CsSnICl2 (P4/mmm)

This crystal was derived from CsPbBr3 (Pm-3m) by replacing 66.7% of the Br by Cl in an ordered pattern, then replacing Pb by Sn, then replacing Br by I.

PBE: plane-wave DFT (GPAW), gave the structure
HSE06@PBE: hybrid DFT (GPAW), at the PBE geometry
PET-MAD-S 1.6: machine-learned potential, relaxed for itself

Computing times, on virtual CPUs of a shared server
Method | k-points | One run
PBE (GPAW) | 5×5×4 | 62 s on 2 CPUs
HSE06@PBE (GPAW) | 3×3×3 | 65 s on 2 CPUs
PET-MAD-S 1.6 | n/a | under 1 s on 1 CPU
One run is the wall time to compute the 5-atom cell from scratch, at fixed geometry with those k-points, plus any analysis of its bands, orbitals and charges, which differs between methods.

A machine-learned potential finds that this structure, once disturbed, distorts and gains at least 18 meV per atom. Spin-orbit coupling is left out of the properties listed below, though the crystal holds I. The formation energy's elemental references include the I2 molecule.

The crystal is tetragonal (P4/mmm). Its primitive cell in extended XYZ format, in Å:
5
Lattice="5.6282 0 0 0 5.6282 0 0 0 6.3473" pbc="T T T"
I 2.814 2.814 0
Cl 2.814 0 3.174
Cl 0 2.814 3.174
Cs 0 0 0
Sn 2.814 2.814 3.174

Cs has 4 I at 3.98 Å; Sn has 4 Cl at 2.81 and 2 I at 3.17 Å.

At 0 K, PBE finds it unstable, with imaginary vibration at the zone centre (down to 75i cm⁻¹).

Property | Method and value
Band gap (eV) | PBE gives 0.50, HSE06@PBE gives 0.88
Formation energy (eV/atom) | PBE gives −1.342, PET-MAD-S 1.6 gives −1.490
Volume per atom (Å³) | PBE gives 40.21, PET-MAD-S 1.6 gives 38.85
Bulk modulus (GPa) | PBE gives 20, PET-MAD-S 1.6 gives 21
Harmonic-mean electron mass (m_e) | PBE gives 0.101
Harmonic-mean hole mass (m_e) | PBE gives 0.08

In PBE the gap is direct; the valence edge is mainly Sn s, Cl p and I p; the conduction edge is mainly Sn p.